Relaxed structures: AgF2

Sheets with different numbers of (001) layers were taken from layered AgF2, stacked as in the bulk. Each sheet stands free in vacuum, and its atoms and in-plane lattice relaxed.

AgF2 (Pbca), relaxed in PBE+D3(BJ) (GPAW):
{"group": "Pbca", "cell": {"a": 5.247, "b": 5.672, "c": 5.811}, "sites": [["Ag", "4a", 0, 0, 0], ["F", "8c", 0.1839, 0.1932, 0.3806]]}

A sheet of AgF2 (Pbca), 1 layer, relaxed in PBE+D3(BJ) (GPAW):
6
Lattice="3.9456 0 0 0 5.9802 0 0 0 14.4206" pbc="T T F"
F 2.452 1.165 6.29
F 3.466 4.155 6.29
Ag 0 0 7.21
Ag 1.973 2.99 7.21
F 0.48 1.825 8.131
F 1.493 4.815 8.131

A sheet of AgF2 (Pbca), 2 layers, relaxed in PBE+D3(BJ) (GPAW):
12
Lattice="4.9844 0 0 0 5.7848 0 0 0 17.4519" pbc="T T F"
F 3.386 1.158 6.456
F 4.09 4.051 6.456
Ag 4.933 0.005 7.233
Ag 2.544 2.897 7.233
F 0.929 1.729 7.896
F 1.563 4.622 7.896
F 3.421 1.729 9.556
F 4.056 4.622 9.556
Ag 2.44 0.005 10.218
Ag 0.052 2.897 10.218
F 0.894 1.158 10.996
F 1.598 4.051 10.996
